Computed properties of PbSi5Ge6 (Pmm2)

PbSi5Ge6 was modelled from SnSi5Ge6 (Pmm2; itself made from SiGe by substitution) by replacing Sn by Pb.

VASP relaxed the cell in PBEsol, with PBE PAW potentials (Si, Ge_d, Pb_d), a 500 eV cutoff, Gaussian smearing of 0.1 eV. A copy was also relaxed with the machine-learned potential PET-OMAD-S.

Computing times, on virtual CPUs of a shared server
Method | k-points | One run
PBEsol (VASP) | 8×3×5 | not given
r2SCAN (GPAW) | 8×3×5 | 3.9 min on 4 CPUs
PET-OMAD-S | n/a | under 1 s on 1 CPU
One run is the wall time to compute the 12-atom cell from scratch, at fixed geometry with those k-points, plus any analysis of its bands, orbitals and charges, which differs between methods.

The density of states is a broadened average over interpolated bands, and can be 20% or more from the value at the Fermi level itself. The orbitals' densities at the program's own Fermi level add up to more than the PBEsol density of states. Two such values in three are over 10% too low, and some by half.

Method | Formation energy (eV/atom) | Volume per atom (Å³) | Bulk modulus (GPa) | Density of states within 0.4 eV of E_F (states/eV per atom)
PBEsol | 0.093 | 22.58 | n/a | 0.08
PET-OMAD-S | 0.087 | 22.61 | 68 | n/a

It has no band gap in PBEsol. The tight-binding model GFN1-xTB has no result, as it failed a test of convergence.

At 0 K, PET-OMAD-S finds no imaginary vibration in a supercell of 48 atoms. In PBEsol it is unstable against its elements.

The crystal is orthorhombic (Pmm2). Its primitive cell in extended XYZ format, in Å:
12
Lattice="3.9836 0 0 0 0 -12.0157 0 5.6612 0" pbc="T T T"
Si 0 5.656 -1.908
Si 1.992 2.816 0
Si 0 5.656 -10.107
Si 1.992 2.834 -8.129
Si 1.992 2.834 -3.887
Ge 1.992 1.37 -1.955
Ge 0 4.205 0
Ge 1.992 1.37 -10.061
Ge 0 4.179 -8.242
Ge 1.992 1.715 -6.008
Ge 0 4.179 -3.774
Pb 0 5.644 -6.008